Relaxed structures: CdAs2

The amount of Ge in strained CdAs2 was varied, by putting it in place of one As atom in cells of 24 and 6 atoms. In each cell the atoms and the lattice normal to the strained plane relaxed.

CdAs2 (I4122), under +1% of biaxial strain in the (001) plane, relaxed in PBEsol (VASP):
{"group": "I4_122", "cell": {"a": 8.023, "c": 4.648}, "sites": [["As", "8f", 0.0595, 0.25, 0.625], ["Cd", "4a", 0, 0, 0]]}

CdAs2 (I4122), under +1% of biaxial strain in the (001) plane, relaxed in vdW-DF2 (SIESTA) (doubtful: it relaxed to a cell whose proportions differ from the given one's by over 8%):
{"group": "I4_122", "cell": {"a": 8.023, "c": 5.238}, "sites": [["As", "8f", 0.0548, 0.25, 0.625], ["Cd", "4a", 0, 0, 0]]}

Ge substituting for As in CdAs2 (I4122), under +1% of biaxial strain in the (001) plane, 6.25% Ge, relaxed in PBEsol (VASP):
24
Lattice="0 0.0023 9.2929 -8.0234 -0.0011 -4.6465 0 -8.0222 4.6445" pbc="T T T"
Cd -4.109 -0.102 -1.16
As -6.003 -4.482 -0.587
Ge -3.531 -2.006 0.58
As -6.019 -7.528 1.72
As -1.988 -0.465 1.741
Cd -4.109 -3.909 2.32
As -7.547 -6.017 2.903
As -0.468 -1.998 2.905
As -2.006 -3.533 4.047
As -6.019 -4.506 4.085
Cd -0.017 -8.005 4.642
Cd 0 -0.005 4.659
As -4.474 -6.027 5.217
As -3.521 -2.005 5.227
Cd 0 -4.004 5.794
As -6.003 -7.552 6.392
As -2.006 -0.476 6.406
Cd -3.971 -4.031 6.975
As -7.525 -6.016 7.549
As -0.468 -2.011 7.549
Cd -3.971 -8.001 8.123
As -1.988 -3.544 8.713
As -4.474 -6.004 9.882
Cd -0.017 -4.027 10.456

Ge substituting for As in CdAs2 (I4122), under +1% of biaxial strain in the (001) plane, 6.25% Ge, relaxed in vdW-DF2 (SIESTA) (doubtful: it relaxed to a cell whose proportions differ from the given one's by over 8%):
24
Lattice="0 0.0346 10.548 -8.0234 -0.0173 -5.274 0 -8.0061 5.247" pbc="T T T"
Cd -4.106 -0.108 -1.336
As -6.006 -4.445 -0.705
Cd -8.013 -0.018 0.011
Ge -3.525 -2.004 0.653
Cd -8.013 -3.99 1.294
As -6.031 -7.547 1.934
As -1.984 -0.424 2.016
Cd -4.106 -3.9 2.641
As -7.599 -6.007 3.276
As -0.413 -2 3.295
As -6.031 -4.467 4.618
As -1.998 -3.563 4.604
Cd -0.039 -7.993 5.248
As -4.451 -6.021 5.908
As -3.543 -1.986 5.926
As -1.998 -0.41 7.249
As -6.006 -7.568 7.257
Cd -3.978 -4.019 7.884
As -7.575 -5.989 8.55
As -0.413 -1.972 8.558
Cd -3.978 -7.96 9.216
As -1.984 -3.549 9.837
As -4.451 -5.958 11.192
Cd -0.039 -3.986 11.852

Ge substituting for As in CdAs2 (I4122), under +1% of biaxial strain in the (001) plane, 25% Ge, relaxed in PBEsol (VASP):
6
Lattice="0 -0.0865 4.6064 -4.0117 -4.0551 2.3746 4.0117 -4.0551 2.3746" pbc="T T T"
As -0.403 -2.06 2.915
As -1.927 -3.65 3.979
As 2.085 -4.525 4.225
Cd -0.154 -7.897 4.764
Cd -0.154 -4.333 5.814
Ge 0.553 -6.158 7.593

Ge substituting for As in CdAs2 (I4122), under +1% of biaxial strain in the (001) plane, 25% Ge, relaxed in vdW-DF2 (SIESTA):
6
Lattice="0 0.1002 5.4115 -4.0117 -3.9589 2.6454 4.0117 -3.9589 2.6454" pbc="T T T"
Cd 3.919 -3.89 2.673
As -0.377 -1.942 3.352
As 2.045 -4.367 4.689
As -1.967 -3.476 4.661
Cd -0.093 -3.953 6.676
Ge 0.486 -5.851 8.703
